Crystal record: Li2ZrSe3 (C2/m)

Li2ZrSe3 was modelled from Na2ZrSe3 (C2/m) by replacing Na by Li.

We optimised the atoms and lattice with plane-wave r2SCAN in our DFT code, keeping the symmetry. We then ran G0W0@r2SCAN (VASP) on the result. For comparison we relaxed it with PBEsol (our DFT code).

Computing times, on virtual CPUs of a shared Intel Xeon server
Method | k-points | One run
r2SCAN (our DFT code) | 4×4×4 | 2.3 min on 2 CPUs
PBEsol (our DFT code) | 4×4×4 | 72 s on 1 CPU
LAK (VASP) | 4×4×4 | not given
DD-r2SCANH (VASP) | 3×3×2 | not given
HSE06 (VASP) | 3×3×2 | not given
G0W0@r2SCAN (VASP) | 3×3×2 | not given
evGW0@r2SCAN (VASP) | 2×2×2 | not given
One run is the wall time to compute the 12-atom cell from scratch, at fixed geometry with those k-points, plus any analysis of its bands, orbitals and charges, which differs between methods. One run of DD-r2SCANH (VASP) leaves out the run for its permittivity.

The G0W0@r2SCAN k-mesh misses a band edge, which was reached by a step of 0.26 eV along the r2SCAN bands.

The crystal is monoclinic (C2/m). Its primitive cell in POSCAR format:
Li2ZrSe3
1.0
3.3564 -5.8114 0.0052
3.3564 5.8114 0.0052
-2.2575 0 6.3725
Li Se Zr
4 6 2
Direct
0 0 0
0.5 0.5 0.5
0.6684 0.3316 0
0.3316 0.6684 0
0.2368 0.2368 0.7455
0.7632 0.7632 0.2545
0.0753 0.4191 0.2578
0.9247 0.5809 0.7422
0.5809 0.9247 0.7422
0.4191 0.0753 0.2578
0.8333 0.1667 0.5
0.1667 0.8333 0.5

Property | Method and value
Band gap (eV) | r2SCAN gives 1.34, G0W0@r2SCAN gives 2.04, PBEsol gives 0.82
Formation energy (eV/atom) | r2SCAN gives −1.544, PBEsol gives −1.341
Volume per atom (Å³) | r2SCAN gives 20.73, PBEsol gives 19.86
Mean static permittivity | r2SCAN gives 27.9
Harmonic-mean electron mass (m_e) | r2SCAN gives 0.544

In r2SCAN the gap is indirect; the valence edge is mainly Se p; the conduction edge is mainly Zr d. The self-consistent evGW0@r2SCAN in the program VASP gives a band gap of 2.04 eV.

At 0 K, r2SCAN finds no imaginary vibration at the zone centre.